Crystal record: Ni2InSn (P63/mmc)

The starting structure is a calculated one from the Alexandria database (agm002348900).

Structure relaxed by r2SCAN in our DFT code. Relaxed separately: the hybrid HSE06 (our DFT code) and PBEsol (our DFT code).

Computing times, on virtual CPUs of a shared AMD EPYC server
Method | k-points | One run
r2SCAN (our DFT code) | 10×10×5 | 44 s on 1 CPU
PBEsol (our DFT code) | 10×10×5 | 24 s on 1 CPU
LAK (VASP) | 10×10×5 | not given
HSEsol (our DFT code) | 8×8×4 | 41 s on 6 CPUs
HSE06 (our DFT code) | 8×8×4 | 44 s on 6 CPUs
PBEsol+DMFT (w2dynamics) | 12×12×6 | not given
One run is the wall time to compute the 8-atom cell from scratch, at fixed geometry with those k-points, plus any analysis of its bands, orbitals and charges, which differs between methods. DMFT's k-points and times are for primitive cells, which can have fewer atoms, and one run covers its bands and all the iterations of its loop.

The properties listed below are for a state with no moment on Ni. The resistivity is only the part that phonons cause in a perfect, ordered crystal, by the Boltzmann equation with harmonic phonons and no thermal expansion. In tests, half of 74 compounds measured 1.1 to 2 times r2SCAN's value, or 1.2 to 2.1 times PBEsol's, in part from their defects. A quarter measured more, carbides often several times as much, and a few about a third less than was computed. The mean over directions is the inverse of the mean conductivity, and is near a polycrystal's value. HSE06 tends to make a metal's bands too wide and its moments too large, so a GGA is often nearer to measurement.

Property | Method and value
Formation energy (eV/atom) | r2SCAN gives −0.136, HSE06 gives −0.223, PBEsol gives −0.199
Volume per atom (Å³) | r2SCAN gives 15.94, HSE06 gives 15.87, PBEsol gives 15.72
Resistivity from phonons at 300 K (mean over directions), in μΩ cm | r2SCAN gives 8.31, PBEsol gives 7.77
Bulk modulus (GPa) | PBEsol gives 130

It has no band gap in r2SCAN. It has none in HSEsol or HSE06 either. Dynamical mean-field theory (PBEsol+DMFT in w2dynamics; U = 8.5 eV and J = 0.93 eV on Ni d) describes the paramagnet at 600 K. Such results depend on U and J. The paramagnet is a Fermi liquid. It has a mass enhancement of 1.2 and no large unscreened d moment.

At 0 K, r2SCAN finds no imaginary vibration in a supercell of 256 atoms.

The crystal is hexagonal (P63/mmc). Its primitive cell in fractional coordinates:
a, b, c = 4.255, 4.255, 8.135 Å; α, β, γ = 90°, 90°, 120°
Ni 0.3333 0.6667 0.5872
Ni 0.6667 0.3333 0.4128
Ni 0.6667 0.3333 0.0872
Ni 0.3333 0.6667 0.9128
In 0.3333 0.6667 0.25
In 0.6667 0.3333 0.75
Sn 0 0 0
Sn 0 0 0.5